Trigonal LaNiAgGa from first principles

This crystal was built from LaNiCuGa (R3m) by replacing Cu by Ag.

Method
The geometry is from r2SCAN (500 eV cutoff) under symmetry constraints. Values from the hybrid HSE06, PBEsol and the machine-learned potential SevenNet-0 follow a separate relaxation.

Computing times, on virtual CPUs of a shared AMD EPYC server
Method | k-points | One run
r2SCAN | 10×10×10 | 79 s on 1 CPU
PBEsol | 10×10×10 | 43 s on 1 CPU
r2SCAN+rVV10 | 10×10×10 | 40 s on 1 CPU
HSE06 | 8×8×8 | 1.7 min on 4 CPUs
SevenNet-0 | n/a | under 1 s on 1 CPU
One run is the wall time to compute the 4-atom cell from scratch, at fixed geometry with those k-points, plus any analysis of its bands, orbitals and charges, which differs between methods.

The properties listed below are for a state with no moment on Ni. HSE06 tends to make a metal's bands too wide and its moments too large, so a GGA is often nearer to measurement. The density of states is a broadened average over interpolated bands, and can be 20% or more from the value at the Fermi level itself.

Structure
data_LaNiAgGa
_symmetry_space_group_name_H-M 'R3m'
_symmetry_Int_Tables_number 160
_cell_length_a 4.352
_cell_length_b 4.352
_cell_length_c 15.007
_cell_angle_alpha 90
_cell_angle_beta 90
_cell_angle_gamma 120
loop_
_atom_site_label
_atom_site_fract_x
_atom_site_fract_y
_atom_site_fract_z
Ni1 0 0 0.8056
Ag1 0 0 0.2087
Ga1 0 0 0.4742
La1 0 0 0.0049

Stability
At 0 K, r2SCAN finds no imaginary vibration at the zone centre.

Properties
Property | Method and value
Formation energy (eV/atom) | r2SCAN gives −0.358, HSE06 gives −0.382, PBEsol gives −0.360, SevenNet-0 gives −0.399
Volume per atom (Å³) | r2SCAN gives 20.51, HSE06 gives 20.65, PBEsol gives 19.85, SevenNet-0 gives 20.57
Bulk modulus (GPa) | PBEsol gives 84, SevenNet-0 gives 72
Density of states at E_F (states/eV per atom) | r2SCAN gives 0.69, HSE06 gives 0.61, PBEsol gives 0.71
Shear modulus (GPa) | PBEsol gives 27, SevenNet-0 gives 20
Debye temperature from elasticity (K) | PBEsol gives 230, SevenNet-0 gives 198

It has no band gap in r2SCAN, and the states at the Fermi level are mainly La d, Ni d and Ga p. It has none in HSE06 either.